Relaxed structures: Sb4SSe2Te3

Sheets with different numbers of (100) layers were taken from layered Sb4SSe2Te3, stacked as in the bulk. Indices refer to the conventional cell of the ordered crystal (Cm). Each sheet stands free in vacuum, and its atoms and in-plane lattice relaxed.

Sb4SSe2Te3 (Cm), relaxed in r2SCAN+D3(BJ):
{"group": "Cm", "cell": {"a": 20.064, "b": 4.132, "c": 7.159, "beta": 97.06}, "sites": [["S", "2a", 0.4982, 0.5, 0.0039], ["Sb", "2a", 0.0834, 0.5, 0.1901], ["Sb", "2a", 0.0897, 0, 0.6995], ["Sb", "2a", 0.4109, 0, 0.8132], ["Sb", "2a", 0.4112, 0.5, 0.2936], ["Se", "2a", 0.3342, 0, 0.1072], ["Se", "2a", 0.4981, 0, 0.4974], ["Te", "2a", 0.1721, 0, 0.3879], ["Te", "2a", 0.1771, 0.5, 0.8972], ["Te", "2a", 0.3251, 0.5, 0.6101]]}

A sheet of Sb4SSe2Te3 (Cm), 1 layer, relaxed in r2SCAN+D3(BJ):
10
Lattice="4.124 0 0 0 7.1435 0 0 0 20.0044" pbc="T T F"
Te 2.062 5.946 6.493
Te 0 2.365 6.584
Sb 0 4.772 8.244
Sb 2.062 1.156 8.352
S 0 0.045 10.059
Se 2.062 3.547 10.053
Sb 0 2.316 11.802
Sb 2.062 6.028 11.83
Se 2.062 1.173 13.331
Te 0 4.798 13.538

A sheet of Sb4SSe2Te3 (Cm), 2 layers, relaxed in r2SCAN+D3(BJ):
20
Lattice="4.1278 0 0 0 7.1489 0 0 0 29.6291" pbc="T T F"
Te 2.064 5.944 6.314
Te 0 2.361 6.399
Sb 0 4.774 8.066
Sb 2.064 1.151 8.157
S 0 0.025 9.859
Se 2.064 3.544 9.874
Sb 0 2.313 11.615
Sb 2.064 6.029 11.62
Se 2.064 1.167 13.149
Te 0 4.786 13.33
Te 0 0.045 16.309
Te 2.064 3.565 16.409
Sb 2.064 5.996 18.053
Sb 0 2.369 18.186
S 2.064 1.254 19.873
Se 0 4.781 19.866
Sb 0 0.099 21.639
Sb 2.064 3.541 21.618
Se 0 2.398 23.138
Te 2.064 6.018 23.347

A sheet of Sb4SSe2Te3 (Cm), 2 layers, relaxed in PBE+D3(BJ):
20
Lattice="4.1148 0 0 0 7.1233 0 0 0 29.6291" pbc="T T F"
Te 0 2.353 6.538
Te 2.057 5.925 6.46
Sb 0 4.767 8.245
Sb 2.057 1.143 8.301
S 0 0 9.995
Se 2.057 3.544 10.03
Sb 2.057 6.007 11.734
Sb 0 2.309 11.773
Se 2.057 1.169 13.321
Te 0 4.764 13.478
Te 0 0.056 16.15
Te 2.057 3.54 16.257
Sb 2.057 5.986 17.926
Sb 0 2.355 18.044
S 2.057 1.217 19.716
Se 0 4.781 19.718
Sb 0 0.096 21.453
Sb 2.057 3.539 21.482
Se 0 2.397 23.006
Te 2.057 5.988 23.194

A sheet of Sb4SSe2Te3 (Cm), 3 layers, relaxed in r2SCAN+D3(BJ):
30
Lattice="4.1289 0 0 0 7.1527 0 0 0 39.2538" pbc="T T F"
Te 2.064 5.94 6.136
Te 0 2.357 6.221
Sb 0 4.768 7.885
Sb 2.064 1.146 7.98
S 0 0.023 9.682
Se 2.064 3.536 9.694
Sb 0 2.303 11.433
Sb 2.064 6.025 11.442
Se 2.064 1.159 12.969
Te 0 4.783 13.15
Te 0 0.042 16.126
Te 2.064 3.565 16.222
Sb 2.064 6.002 17.873
Sb 0 2.369 17.99
S 2.064 1.238 19.673
Se 0 4.781 19.687
Sb 0 0.097 21.429
Sb 2.064 3.54 21.432
Se 0 2.395 22.957
Te 2.064 6.008 23.14
Te 2.064 1.261 26.113
Te 0 4.783 26.215
Sb 0 0.061 27.855
Sb 2.064 3.588 27.993
S 0 2.476 29.678
Se 2.064 5.998 29.669
Sb 2.064 1.313 31.446
Sb 0 4.755 31.419
Se 2.064 3.614 32.939
Te 0 0.085 33.151

A sheet of Sb4SSe2Te3 (Cm), 3 layers, relaxed in PBE+D3(BJ):
30
Lattice="4.1169 0 0 0 7.1266 0 0 0 39.2538" pbc="T T F"
Te 2.058 5.923 6.417
Te 0 2.349 6.496
Sb 0 4.764 8.201
Sb 2.058 1.139 8.257
Se 2.058 3.541 9.987
S 0 7.122 9.954
Sb 0 2.306 11.726
Sb 2.058 6.006 11.688
Se 2.058 1.164 13.275
Te 0 4.762 13.432
Te 0 0.049 16.111
Te 2.058 3.538 16.213
Sb 2.058 5.985 17.884
Sb 0 2.353 17.997
S 2.058 1.208 19.668
Se 0 4.772 19.688
Sb 0 0.092 21.404
Sb 2.058 3.527 21.436
Se 0 2.389 22.979
Te 2.058 5.978 23.146
Te 2.058 1.269 25.82
Te 0 4.754 25.928
Sb 0 0.074 27.597
Sb 2.058 3.568 27.715
S 0 2.43 29.386
Se 2.058 5.996 29.388
Sb 2.058 1.309 31.122
Sb 0 4.753 31.151
Se 2.058 3.611 32.673
Te 0 0.077 32.862
